Relaxed structures: BiSbTe2I2

In BiSbTe2I2, every I atom was replaced by Cl or Br. Each began in the structure of BiSbTe2I2, and the atoms and the lattice relaxed within its symmetry.

BiSbTe2I2 (Pm), relaxed in vdW-DF3-opt2 (Quantum ESPRESSO):
{"group": "Pm", "cell": {"a": 6.86, "b": 4.322, "c": 7.485, "beta": 90.05}, "sites": [["Bi", "1b", 0.9959, 0.5, 0.5012], ["I", "1a", 0.6897, 0, 0.3317], ["I", "1b", 0.6973, 0.5, 0.8351], ["Sb", "1a", 0.0069, 0, 0.9983], ["Te", "1a", 0.2504, 0, 0.6725], ["Te", "1b", 0.2492, 0.5, 0.1612]]}

BiSbTe2I2 (Pm), relaxed in optB88-vdW (CP2K):
{"group": "Pm", "cell": {"a": 6.983, "b": 4.406, "c": 7.631, "beta": 90.04}, "sites": [["Bi", "1b", 0.9966, 0.5, 0.5013], ["I", "1a", 0.6919, 0, 0.332], ["I", "1b", 0.699, 0.5, 0.8349], ["Sb", "1a", 0.0075, 0, 0.9982], ["Te", "1a", 0.2478, 0, 0.672], ["Te", "1b", 0.2466, 0.5, 0.1615]]}

BiSbTe2Cl2 (Pm), relaxed in rVV10 (our DFT code):
{"group": "Pm", "cell": {"a": 6.168, "b": 4.279, "c": 7.417, "beta": 90.09}, "sites": [["Bi", "1b", 0.9712, 0.5, 0.5013], ["Cl", "1a", 0.6944, 0, 0.338], ["Cl", "1b", 0.7054, 0.5, 0.8294], ["Sb", "1a", 0.9897, 0, 0.9977], ["Te", "1a", 0.264, 0, 0.6718], ["Te", "1b", 0.2647, 0.5, 0.1617]]}

BiSbTe2Cl2 (Pm), relaxed in r2SCAN+D3(BJ) (our DFT code):
{"group": "Pm", "cell": {"a": 6.309, "b": 4.202, "c": 7.301, "beta": 90.15}, "sites": [["Bi", "1b", 0.9679, 0.5, 0.502], ["Cl", "1a", 0.7041, 0, 0.3437], ["Cl", "1b", 0.7174, 0.5, 0.8241], ["Sb", "1a", 0.9921, 0, 0.9966], ["Te", "1a", 0.2528, 0, 0.6728], ["Te", "1b", 0.255, 0.5, 0.1607]]}

BiSbTe2Cl2 (Pm), relaxed in vdW-DF3-opt2 (Quantum ESPRESSO):
{"group": "Pm", "cell": {"a": 6.189, "b": 4.211, "c": 7.298, "beta": 90.09}, "sites": [["Bi", "1b", 0.9712, 0.5, 0.5012], ["Cl", "1a", 0.6973, 0, 0.3379], ["Cl", "1b", 0.7082, 0.5, 0.8296], ["Sb", "1a", 0.9881, 0, 0.9978], ["Te", "1a", 0.262, 0, 0.6719], ["Te", "1b", 0.2626, 0.5, 0.1616]]}

BiSbTe2Cl2 (Pm), relaxed in optB88-vdW (CP2K):
{"group": "Pm", "cell": {"a": 6.196, "b": 4.295, "c": 7.443, "beta": 90.07}, "sites": [["Bi", "1b", 0.9735, 0.5, 0.5013], ["Cl", "1a", 0.6947, 0, 0.3376], ["Cl", "1b", 0.7047, 0.5, 0.8298], ["Sb", "1a", 0.9889, 0, 0.9979], ["Te", "1a", 0.2636, 0, 0.6718], ["Te", "1b", 0.264, 0.5, 0.1617]]}

BiSbTe2Br2 (Pm), relaxed in rVV10 (our DFT code):
{"group": "Pm", "cell": {"a": 6.473, "b": 4.314, "c": 7.475, "beta": 90.06}, "sites": [["Bi", "1b", 0.9824, 0.5, 0.5014], ["Br", "1a", 0.6894, 0, 0.3346], ["Br", "1b", 0.6987, 0.5, 0.8325], ["Sb", "1a", 0.9992, 0, 0.998], ["Te", "1a", 0.2598, 0, 0.6716], ["Te", "1b", 0.2599, 0.5, 0.1619]]}

BiSbTe2Br2 (Pm), relaxed in r2SCAN+D3(BJ) (our DFT code):
{"group": "Pm", "cell": {"a": 6.609, "b": 4.234, "c": 7.345, "beta": 90.08}, "sites": [["Bi", "1b", 0.9792, 0.5, 0.5018], ["Br", "1a", 0.7001, 0, 0.3375], ["Br", "1b", 0.7105, 0.5, 0.83], ["Sb", "1a", 0.0003, 0, 0.9972], ["Te", "1a", 0.2489, 0, 0.6722], ["Te", "1b", 0.2504, 0.5, 0.1613]]}

BiSbTe2Br2 (Pm), relaxed in vdW-DF3-opt2 (Quantum ESPRESSO):
{"group": "Pm", "cell": {"a": 6.486, "b": 4.245, "c": 7.354, "beta": 90.07}, "sites": [["Bi", "1b", 0.9823, 0.5, 0.5012], ["Br", "1a", 0.6926, 0, 0.3344], ["Br", "1b", 0.7016, 0.5, 0.8327], ["Sb", "1a", 0.9972, 0, 0.9981], ["Te", "1a", 0.2578, 0, 0.6717], ["Te", "1b", 0.2578, 0.5, 0.1618]]}

BiSbTe2Br2 (Pm), relaxed in optB88-vdW (CP2K):
{"group": "Pm", "cell": {"a": 6.542, "b": 4.33, "c": 7.502, "beta": 90.04}, "sites": [["Bi", "1b", 0.9846, 0.5, 0.5013], ["Br", "1a", 0.6916, 0, 0.3344], ["Br", "1b", 0.6999, 0.5, 0.8326], ["Sb", "1a", 0.9984, 0, 0.9982], ["Te", "1a", 0.2575, 0, 0.6715], ["Te", "1b", 0.2573, 0.5, 0.162]]}

BiSbTe2Br2 (Pm), held on the lattice of BiSbTe2I2, relaxed in HSE06+D3 (VASP):
{"group": "Pm", "cell": {"a": 7.018, "b": 4.309, "c": 7.466, "beta": 90.03}, "sites": [["Bi", "1b", 0.9786, 0.5, 0.5035], ["Br", "1a", 0.7262, 0, 0.3412], ["Br", "1b", 0.7335, 0.5, 0.8268], ["Sb", "1a", 0.9966, 0, 0.9962], ["Te", "1a", 0.2278, 0, 0.6746], ["Te", "1b", 0.2267, 0.5, 0.1577]]}

BiSbTe2Br2 (Pm), held on the lattice of BiSbTe2I2, relaxed in rVV10 (our DFT code):
{"group": "Pm", "cell": {"a": 6.865, "b": 4.391, "c": 7.604, "beta": 90.05}, "sites": [["Bi", "1b", 0.9808, 0.5, 0.502], ["Br", "1a", 0.7099, 0, 0.3375], ["Br", "1b", 0.7175, 0.5, 0.8301], ["Sb", "1a", 0.9978, 0, 0.9972], ["Te", "1a", 0.2418, 0, 0.6724], ["Te", "1b", 0.2416, 0.5, 0.1608]]}

BiSbTe2Br2 (Pm), held on the lattice of BiSbTe2I2, relaxed in r2SCAN+D3(BJ) (our DFT code):
{"group": "Pm", "cell": {"a": 6.983, "b": 4.314, "c": 7.474, "beta": 90.01}, "sites": [["Bi", "1b", 0.9779, 0.5, 0.5029], ["Br", "1a", 0.7197, 0, 0.342], ["Br", "1b", 0.7283, 0.5, 0.8268], ["Sb", "1a", 0.9993, 0, 0.9961], ["Te", "1a", 0.2318, 0, 0.6731], ["Te", "1b", 0.2324, 0.5, 0.1592]]}

BiSbTe2Br2 (Pm), held on the lattice of BiSbTe2I2, relaxed in vdW-DF3-opt2 (Quantum ESPRESSO):
{"group": "Pm", "cell": {"a": 6.856, "b": 4.324, "c": 7.484, "beta": 90.05}, "sites": [["Bi", "1b", 0.9809, 0.5, 0.5017], ["Br", "1a", 0.7131, 0, 0.337], ["Br", "1b", 0.7205, 0.5, 0.8308], ["Sb", "1a", 0.9955, 0, 0.9974], ["Te", "1a", 0.2398, 0, 0.6725], ["Te", "1b", 0.2395, 0.5, 0.1606]]}

BiSbTe2Br2 (Pm), held on the lattice of BiSbTe2I2, relaxed in optB88-vdW (CP2K):
{"group": "Pm", "cell": {"a": 6.984, "b": 4.402, "c": 7.636, "beta": 90.02}, "sites": [["Bi", "1b", 0.9828, 0.5, 0.5019], ["Br", "1a", 0.7139, 0, 0.3365], ["Br", "1b", 0.7204, 0.5, 0.8305], ["Sb", "1a", 0.9967, 0, 0.9976], ["Te", "1a", 0.238, 0, 0.6724], ["Te", "1b", 0.2377, 0.5, 0.1611]]}
